Relaxed structures: SiC

One point defect at a time was put into SiC: C vacancy (site 2 of 3); Cu interstitial. The perfect cell has 30 atoms. Its lattice was held, and the atoms relaxed.

SiC (Imm2), relaxed in PBE (VASP):
{"group": "Imm2", "cell": {"a": 3.11, "b": 15.341, "c": 4.618}, "sites": [["C", "2a", 0, 0, 0.2244], ["C", "4d", 0, 0.0924, 0.0458], ["C", "4d", 0, 0.1861, 0.2165], ["Si", "2b", 0, 0.5, 0.9582], ["Si", "4d", 0, 0.2883, 0.9633], ["Si", "4d", 0, 0.3965, 0.3083]]}

A neutral C vacancy (site 2 of 3) in SiC (Imm2), 30-atom cell, relaxed in PBE (VASP) (doubtful: the result may have an error that comes from the set-up or the analysis):
29
Lattice="-3.11 0 -4.6178 -6.2199 0 4.6178 1.555 7.6706 2.3089" pbc="T T T"
C -1.556 6.224 -2.081
C -1.534 4.809 -1.323
C -1.557 7.636 -1.261
Si -4.662 1.553 -0.907
Si -1.56 1.558 -0.875
Si -3.114 7.583 -0.169
Si -3.104 4.42 -0.14
Si -6.215 4.466 -0.086
C -3.114 1.372 0.212
C -0.009 1.384 0.223
C -6.237 1.543 0.184
C -6.231 0.18 0.98
C -3.109 2.794 0.977
C 0.013 2.814 1.008
C -6.233 2.865 0.989
Si 0.03 6.052 1.391
Si -3.185 6.008 1.539
Si -6.175 6.088 1.521
Si -7.766 3.228 2.147
Si -1.557 3.23 2.119
Si -4.69 3.274 2.058
C -1.554 6.215 2.52
C -4.681 6.582 2.47
C -1.559 4.809 3.299
C -1.556 7.624 3.354
Si -4.691 1.595 3.705
Si -6.123 4.353 4.427
Si -6.204 7.669 4.409
Si -3.142 7.653 4.408

A neutral Cu interstitial in SiC (Imm2), 30-atom cell, relaxed in PBE (VASP):
31
Lattice="-3.11 0 -4.6178 -6.2199 0 4.6178 1.555 7.6706 2.3089" pbc="T T T"
C -1.545 6.261 -2.039
C -1.543 4.822 -1.297
C -1.549 7.654 -1.217
Si -4.678 1.58 -0.886
Si -1.523 1.583 -0.833
Si -3.097 4.474 -0.177
Si -3.12 7.628 -0.174
Si -0.087 4.194 -0.109
Si -6.146 4.351 -0.123
C -3.1 1.42 0.197
C -6.216 1.628 0.225
C 0.001 1.402 0.301
C -3.065 2.844 0.936
C -6.218 0.306 0.975
C -3.117 0.012 1.051
C -6.185 2.903 1.075
C -0.025 2.773 1.152
Si 0.03 6.067 1.434
Si -3.191 6.077 1.507
Si -6.222 6.201 1.453
Si -4.603 3.574 1.769
Si -7.744 0.074 2.121
Si -4.689 0.219 2.128
Si -1.583 3.238 2.163
Si -7.745 3.255 2.189
C -4.686 6.692 2.413
C -1.584 6.271 2.518
C -1.555 4.83 3.295
C -4.676 3.684 3.573
Si -4.678 1.797 3.814
Cu -4.71 5.803 4.185
